Al2Bi2Te3 (R-3m)

The starting structure is that of Bi4Te3 (R-3m), with half of the Bi replaced by Al in one ordered arrangement.

Method
We optimised the atoms and lattice with plane-wave PBE+D3(BJ) in VASP, keeping the symmetry.

Computing times, on virtual CPUs of a shared server
Method | k-points | One run
PBE+D3(BJ) (VASP) | 11×11×11 | 2.2 min on 8 CPUs
One run is the wall time to compute the 7-atom cell from scratch, at fixed geometry with those k-points, plus any analysis of its bands, orbitals and charges, which differs between methods.

The density of states is a broadened average over interpolated bands, and can be 20% or more from the value at the Fermi level itself.

Structure
The crystal is trigonal, R-3m (No. 166, hexagonal axes), with a = 4.075 Å, c = 41.442 Å. Its sites are Al 6c (0, 0, 0.2905); Te 3a (0, 0, 0), 6c (0, 0, 0.4100); Bi 6c (0, 0, 0.1438).

Properties
Property | PBE+D3(BJ)
Formation energy (eV/atom) | −0.226
Volume per atom (Å³) | 28.38
Density of states at E_F (states/eV per atom) | 0.27

It has no band gap in PBE+D3(BJ), and the states at the Fermi level are mainly Bi p and Te p.